Relaxed structures: Sn2ZrTiO6

Biaxial strain was applied to Sn2ZrTiO6 in the (001) plane. Positive strain is tensile. Indices refer to the conventional cell of the ordered crystal (Amm2). The atoms and the rest of the lattice relaxed, so that the only stress is the imposed one.

Sn2ZrTiO6 (Amm2), unstable to distortion according to a learned potential, relaxed in r2SCAN (VASP):
{"group": "Amm2", "cell": {"a": 7.839, "b": 5.816, "c": 6.043}, "sites": [["O", "4c", 0.2632, 0, 0.5719], ["O", "4d", 0, 0.2293, 0.7972], ["O", "4e", 0.5, 0.2421, 0.8145], ["Sn", "4c", 0.2594, 0, 0.9294], ["Ti", "2b", 0.5, 0, 0.4868], ["Zr", "2a", 0, 0, 0.501]]}

Sn2ZrTiO6 (Amm2), -1.5% biaxial strain in the (001) plane, relaxed in r2SCAN (VASP):
{"group": "Amm2", "cell": {"a": 7.721, "b": 5.728, "c": 6.142}, "sites": [["O", "4c", 0.2632, 0, 0.575], ["O", "4d", 0, 0.2307, 0.7958], ["O", "4e", 0.5, 0.2422, 0.8142], ["Sn", "4c", 0.2585, 0, 0.9282], ["Ti", "2b", 0.5, 0, 0.487], ["Zr", "2a", 0, 0, 0.5006]]}

Sn2ZrTiO6 (Amm2), -1.5% biaxial strain in the (001) plane, relaxed in PBE (VASP):
{"group": "Amm2", "cell": {"a": 7.773, "b": 5.761, "c": 6.239}, "sites": [["O", "4c", 0.2629, 0, 0.5738], ["O", "4d", 0, 0.2337, 0.7964], ["O", "4e", 0.5, 0.2451, 0.8144], ["Sn", "4c", 0.2581, 0, 0.9283], ["Ti", "2b", 0.5, 0, 0.486], ["Zr", "2a", 0, 0, 0.5022]]}

Sn2ZrTiO6 (Amm2), -0.75% biaxial strain in the (001) plane, relaxed in r2SCAN (VASP):
{"group": "Amm2", "cell": {"a": 7.78, "b": 5.772, "c": 6.09}, "sites": [["O", "4c", 0.2632, 0, 0.5734], ["O", "4d", 0, 0.2299, 0.7965], ["O", "4e", 0.5, 0.2421, 0.8144], ["Sn", "4c", 0.259, 0, 0.9289], ["Ti", "2b", 0.5, 0, 0.487], ["Zr", "2a", 0, 0, 0.5008]]}

Sn2ZrTiO6 (Amm2), -0.75% biaxial strain in the (001) plane, relaxed in PBE (VASP):
{"group": "Amm2", "cell": {"a": 7.832, "b": 5.805, "c": 6.187}, "sites": [["O", "4c", 0.2629, 0, 0.5723], ["O", "4d", 0, 0.233, 0.7972], ["O", "4e", 0.5, 0.2452, 0.8144], ["Sn", "4c", 0.2585, 0, 0.9289], ["Ti", "2b", 0.5, 0, 0.4859], ["Zr", "2a", 0, 0, 0.5026]]}

Sn2ZrTiO6 (Amm2), +0.75% biaxial strain in the (001) plane, relaxed in r2SCAN (VASP):
{"group": "Amm2", "cell": {"a": 7.898, "b": 5.859, "c": 5.997}, "sites": [["O", "4c", 0.2633, 0, 0.5705], ["O", "4d", 0, 0.2288, 0.7979], ["O", "4e", 0.5, 0.2422, 0.8147], ["Sn", "4c", 0.2598, 0, 0.93], ["Ti", "2b", 0.5, 0, 0.4867], ["Zr", "2a", 0, 0, 0.5012]]}

Sn2ZrTiO6 (Amm2), +0.75% biaxial strain in the (001) plane, relaxed in PBE (VASP):
{"group": "Amm2", "cell": {"a": 7.95, "b": 5.893, "c": 6.093}, "sites": [["O", "4c", 0.2628, 0, 0.5694], ["O", "4d", 0, 0.2319, 0.7988], ["O", "4e", 0.5, 0.2456, 0.8146], ["Sn", "4c", 0.2593, 0, 0.9298], ["Ti", "2b", 0.5, 0, 0.4857], ["Zr", "2a", 0, 0, 0.5033]]}

Sn2ZrTiO6 (Amm2), +1.5% biaxial strain in the (001) plane, relaxed in r2SCAN (VASP):
{"group": "Amm2", "cell": {"a": 7.956, "b": 5.903, "c": 5.954}, "sites": [["O", "4c", 0.2633, 0, 0.5692], ["O", "4d", 0, 0.2284, 0.7986], ["O", "4e", 0.5, 0.2423, 0.8149], ["Sn", "4c", 0.2603, 0, 0.9304], ["Ti", "2b", 0.5, 0, 0.4866], ["Zr", "2a", 0, 0, 0.5014]]}

Sn2ZrTiO6 (Amm2), +1.5% biaxial strain in the (001) plane, relaxed in PBE (VASP):
{"group": "Amm2", "cell": {"a": 8.009, "b": 5.937, "c": 6.049}, "sites": [["O", "4c", 0.2628, 0, 0.5681], ["O", "4d", 0, 0.2315, 0.7994], ["O", "4e", 0.5, 0.246, 0.8147], ["Sn", "4c", 0.2597, 0, 0.9302], ["Ti", "2b", 0.5, 0, 0.4856], ["Zr", "2a", 0, 0, 0.5036]]}

Sn2ZrTiO6 (Amm2), +1.5% biaxial strain in the (001) plane, other dimensions held, relaxed in r2SCAN (VASP):
{"group": "Amm2", "cell": {"a": 7.956, "b": 5.903, "c": 6.042}, "sites": [["O", "4c", 0.2633, 0, 0.5705], ["O", "4d", 0, 0.2301, 0.7991], ["O", "4e", 0.5, 0.2436, 0.8166], ["Sn", "4c", 0.26, 0, 0.9269], ["Ti", "2b", 0.5, 0, 0.4862], ["Zr", "2a", 0, 0, 0.5017]]}

Sn2ZrTiO6 (Amm2), +1.5% biaxial strain in the (001) plane, other dimensions held, relaxed in PBE (VASP):
{"group": "Amm2", "cell": {"a": 8.009, "b": 5.937, "c": 6.138}, "sites": [["O", "4c", 0.2627, 0, 0.5694], ["O", "4d", 0, 0.2329, 0.8003], ["O", "4e", 0.5, 0.2471, 0.8166], ["Sn", "4c", 0.2593, 0, 0.9264], ["Ti", "2b", 0.5, 0, 0.4853], ["Zr", "2a", 0, 0, 0.5033]]}
